Relaxed structures: Ti6AlSiC4

Biaxial strain was applied to Ti6AlSiC4 in the (0001) plane. Positive strain is tensile. Indices refer to the conventional cell of the ordered crystal (P-6m2). The atoms and the rest of the lattice relaxed, so that the only stress is the imposed one.

Ti6AlSiC4 (P-6m2), -0.75% biaxial strain in the (0001) plane, relaxed in PBEsol (VASP):
{"group": "P-6m2", "cell": {"a": 3.026, "c": 18.097}, "sites": [["Al", "1b", 0, 0, 0.5], ["C", "2h", "1/3", "2/3", 0.1736], ["C", "2i", "2/3", "1/3", 0.3148], ["Si", "1a", 0, 0, 0], ["Ti", "2g", 0, 0, 0.2435], ["Ti", "2h", "1/3", "2/3", 0.3745], ["Ti", "2i", "2/3", "1/3", 0.1125]]}

Ti6AlSiC4 (P-6m2), -1.5% biaxial strain in the (0001) plane, relaxed in PBEsol (VASP):
{"group": "P-6m2", "cell": {"a": 3.003, "c": 18.172}, "sites": [["Al", "1b", 0, 0, 0.5], ["C", "2h", "1/3", "2/3", 0.1737], ["C", "2i", "2/3", "1/3", 0.3148], ["Si", "1a", 0, 0, 0], ["Ti", "2g", 0, 0, 0.2435], ["Ti", "2h", "1/3", "2/3", 0.3746], ["Ti", "2i", "2/3", "1/3", 0.1124]]}

Ti6AlSiC4 (P-6m2), -2.25% biaxial strain in the (0001) plane, relaxed in PBEsol (VASP):
{"group": "P-6m2", "cell": {"a": 2.98, "c": 18.247}, "sites": [["Al", "1b", 0, 0, 0.5], ["C", "2h", "1/3", "2/3", 0.1739], ["C", "2i", "2/3", "1/3", 0.3147], ["Si", "1a", 0, 0, 0], ["Ti", "2g", 0, 0, 0.2436], ["Ti", "2h", "1/3", "2/3", 0.3748], ["Ti", "2i", "2/3", "1/3", 0.1124]]}

Ti6AlSiC4 (P-6m2), -2.25% biaxial strain in the (0001) plane, other dimensions held, relaxed in PBEsol (VASP):
{"group": "P-6m2", "cell": {"a": 2.98, "c": 18.023}, "sites": [["Al", "1b", 0, 0, 0.5], ["C", "2h", "1/3", "2/3", 0.1738], ["C", "2i", "2/3", "1/3", 0.3153], ["Si", "1a", 0, 0, 0], ["Ti", "2g", 0, 0, 0.2439], ["Ti", "2h", "1/3", "2/3", 0.3757], ["Ti", "2i", "2/3", "1/3", 0.112]]}
